Monoclinic Ca4PBiCl2 from first principles

This crystal was modelled from Ca4PAsBr2 (P2/m) by replacing As by Bi, then replacing Br by Cl.

How was it computed?
Structure relaxed by HSE06 in our DFT code. Relaxed separately: r2SCAN (our DFT code) and the machine-learned potential SevenNet-0+D3(BJ).

Computing times, on virtual CPUs of a shared AMD EPYC server
Method | k-points | One run
HSE06 (our DFT code) | 4×6×4 | 79 s on 2 CPUs
r2SCAN (our DFT code) | 4×6×4 | 61 s on 1 CPU
r2SCAN+D3(BJ)-ATM (our DFT code) | 4×6×4 | 54 s on 1 CPU
DSH (our DFT code) | 2×3×2 | 53 s on 1 CPU
SevenNet-0+D3(BJ) | n/a | under 1 s on 1 CPU
One run is the wall time to compute the 8-atom cell from scratch, at fixed geometry with those k-points, plus any analysis of its bands, orbitals and charges, which differs between methods. One run of DSH (our DFT code) leaves out the run for its permittivity.

A machine-learned potential finds that this structure, once disturbed, distorts and gains at least 10 meV per atom. Spin-orbit coupling is left out of the properties listed below, though the crystal holds Bi. The formation energy's elemental references include orthorhombic P.

Where are the atoms?
The crystal is monoclinic, P2/m (No. 10), with a = 7.405 Å, b = 4.344 Å, c = 7.730 Å, β = 112.1°. Its sites are P 1f (0, 1/2, 1/2); Ca 2m (0.220, 0, 0.733), 2n (0.221, 1/2, 0.270); Bi 1a (0, 0, 0); Cl 1e (1/2, 1/2, 0), 1g (1/2, 0, 1/2).

What does the calculation predict?
Band gap (eV): HSE06 gives 1.15, r2SCAN gives 0.91
Formation energy (eV/atom): HSE06 gives −1.603, r2SCAN gives −1.728, SevenNet-0+D3(BJ) gives −1.597
Volume per atom (Å³): HSE06 gives 28.80, r2SCAN gives 28.34, SevenNet-0+D3(BJ) gives 27.29
Bulk modulus (GPa): SevenNet-0+D3(BJ) gives 40
Harmonic-mean electron mass (m_e): r2SCAN gives 0.406
Harmonic-mean hole mass (m_e): r2SCAN gives 0.45

In HSE06 the gap is direct. Local-orbital LDA in the program SIESTA disagrees on the band gap, giving 0.40 eV. PBEsol in our DFT code disagrees on the band gap, giving 0.46 eV.

What is known of its stability?
At 0 K, HSE06 finds it unstable, with imaginary vibration at the zone centre (down to 59i cm⁻¹).